Relaxed structures: Sn3Si3C8

Hydrostatic pressure was applied to Sn3Si3C8. The atoms and the lattice relaxed at each pressure.

Sn3Si3C8 (R3m), at 1.5 GPa, relaxed in r2SCAN (VASP):
{"group": "R3m", "cell": {"a": 3.246, "c": 55.776}, "sites": [["C", "3a", 0, 0, 0.1126], ["C", "3a", 0, 0, 0.2844], ["C", "3a", 0, 0, 0.3918], ["C", "3a", 0, 0, 0.5449], ["C", "3a", 0, 0, 0.5733], ["C", "3a", 0, 0, 0.6699], ["C", "3a", 0, 0, 0.8225], ["C", "3a", 0, 0, 0.9598], ["Si", "3a", 0, 0, 0.1455], ["Si", "3a", 0, 0, 0.251], ["Si", "3a", 0, 0, 0.9932], ["Sn", "3a", 0, 0, 0.43], ["Sn", "3a", 0, 0, 0.7093], ["Sn", "3a", 0, 0, 0.8618]]}

Sn3Si3C8 (R3m), at 1.5 GPa, relaxed in PBEsol (VASP):
{"group": "R3m", "cell": {"a": 3.235, "c": 55.69}, "sites": [["C", "3a", 0, 0, 0.0404], ["C", "3a", 0, 0, 0.1774], ["C", "3a", 0, 0, 0.3302], ["C", "3a", 0, 0, 0.4268], ["C", "3a", 0, 0, 0.4548], ["C", "3a", 0, 0, 0.6082], ["C", "3a", 0, 0, 0.7154], ["C", "3a", 0, 0, 0.8874], ["Si", "3a", 0, 0, 0.0069], ["Si", "3a", 0, 0, 0.7489], ["Si", "3a", 0, 0, 0.8544], ["Sn", "3a", 0, 0, 0.1383], ["Sn", "3a", 0, 0, 0.2909], ["Sn", "3a", 0, 0, 0.5701]]}

Sn3Si3C8 (R3m), at 3 GPa, relaxed in r2SCAN (VASP):
{"group": "R3m", "cell": {"a": 3.236, "c": 55.647}, "sites": [["C", "3a", 0, 0, 0.1126], ["C", "3a", 0, 0, 0.2844], ["C", "3a", 0, 0, 0.3918], ["C", "3a", 0, 0, 0.545], ["C", "3a", 0, 0, 0.5734], ["C", "3a", 0, 0, 0.6698], ["C", "3a", 0, 0, 0.8225], ["C", "3a", 0, 0, 0.9598], ["Si", "3a", 0, 0, 0.1455], ["Si", "3a", 0, 0, 0.251], ["Si", "3a", 0, 0, 0.9931], ["Sn", "3a", 0, 0, 0.43], ["Sn", "3a", 0, 0, 0.7092], ["Sn", "3a", 0, 0, 0.8618]]}

Sn3Si3C8 (R3m), at 3 GPa, relaxed in PBEsol (VASP):
{"group": "R3m", "cell": {"a": 3.225, "c": 55.563}, "sites": [["C", "3a", 0, 0, 0.1126], ["C", "3a", 0, 0, 0.2846], ["C", "3a", 0, 0, 0.3918], ["C", "3a", 0, 0, 0.5452], ["C", "3a", 0, 0, 0.5733], ["C", "3a", 0, 0, 0.6698], ["C", "3a", 0, 0, 0.8226], ["C", "3a", 0, 0, 0.9596], ["Si", "3a", 0, 0, 0.1456], ["Si", "3a", 0, 0, 0.2511], ["Si", "3a", 0, 0, 0.9931], ["Sn", "3a", 0, 0, 0.4299], ["Sn", "3a", 0, 0, 0.7091], ["Sn", "3a", 0, 0, 0.8617]]}

Sn3Si3C8 (R3m), at 4.5 GPa, relaxed in r2SCAN (VASP):
{"group": "R3m", "cell": {"a": 3.227, "c": 55.522}, "sites": [["C", "3a", 0, 0, 0.0402], ["C", "3a", 0, 0, 0.1775], ["C", "3a", 0, 0, 0.3302], ["C", "3a", 0, 0, 0.4266], ["C", "3a", 0, 0, 0.455], ["C", "3a", 0, 0, 0.6082], ["C", "3a", 0, 0, 0.7156], ["C", "3a", 0, 0, 0.8874], ["Si", "3a", 0, 0, 0.0069], ["Si", "3a", 0, 0, 0.749], ["Si", "3a", 0, 0, 0.8545], ["Sn", "3a", 0, 0, 0.1382], ["Sn", "3a", 0, 0, 0.2908], ["Sn", "3a", 0, 0, 0.57]]}

Sn3Si3C8 (R3m), at 4.5 GPa, relaxed in PBEsol (VASP):
{"group": "R3m", "cell": {"a": 3.216, "c": 55.442}, "sites": [["C", "3a", 0, 0, 0.0404], ["C", "3a", 0, 0, 0.1774], ["C", "3a", 0, 0, 0.3302], ["C", "3a", 0, 0, 0.4267], ["C", "3a", 0, 0, 0.4548], ["C", "3a", 0, 0, 0.6082], ["C", "3a", 0, 0, 0.7154], ["C", "3a", 0, 0, 0.8874], ["Si", "3a", 0, 0, 0.0069], ["Si", "3a", 0, 0, 0.7489], ["Si", "3a", 0, 0, 0.8544], ["Sn", "3a", 0, 0, 0.1383], ["Sn", "3a", 0, 0, 0.291], ["Sn", "3a", 0, 0, 0.5701]]}

Sn3Si3C8 (R3m), at 6 GPa, relaxed in r2SCAN (VASP):
{"group": "R3m", "cell": {"a": 3.219, "c": 55.401}, "sites": [["C", "3a", 0, 0, 0.0403], ["C", "3a", 0, 0, 0.1774], ["C", "3a", 0, 0, 0.3302], ["C", "3a", 0, 0, 0.4266], ["C", "3a", 0, 0, 0.455], ["C", "3a", 0, 0, 0.6082], ["C", "3a", 0, 0, 0.7156], ["C", "3a", 0, 0, 0.8874], ["Si", "3a", 0, 0, 0.0069], ["Si", "3a", 0, 0, 0.749], ["Si", "3a", 0, 0, 0.8544], ["Sn", "3a", 0, 0, 0.1383], ["Sn", "3a", 0, 0, 0.2909], ["Sn", "3a", 0, 0, 0.57]]}

Sn3Si3C8 (R3m), at 6 GPa, relaxed in PBEsol (VASP):
{"group": "R3m", "cell": {"a": 3.207, "c": 55.325}, "sites": [["C", "3a", 0, 0, 0.1126], ["C", "3a", 0, 0, 0.2846], ["C", "3a", 0, 0, 0.3918], ["C", "3a", 0, 0, 0.5452], ["C", "3a", 0, 0, 0.5733], ["C", "3a", 0, 0, 0.6698], ["C", "3a", 0, 0, 0.8226], ["C", "3a", 0, 0, 0.9596], ["Si", "3a", 0, 0, 0.1456], ["Si", "3a", 0, 0, 0.2511], ["Si", "3a", 0, 0, 0.9931], ["Sn", "3a", 0, 0, 0.4298], ["Sn", "3a", 0, 0, 0.709], ["Sn", "3a", 0, 0, 0.8617]]}
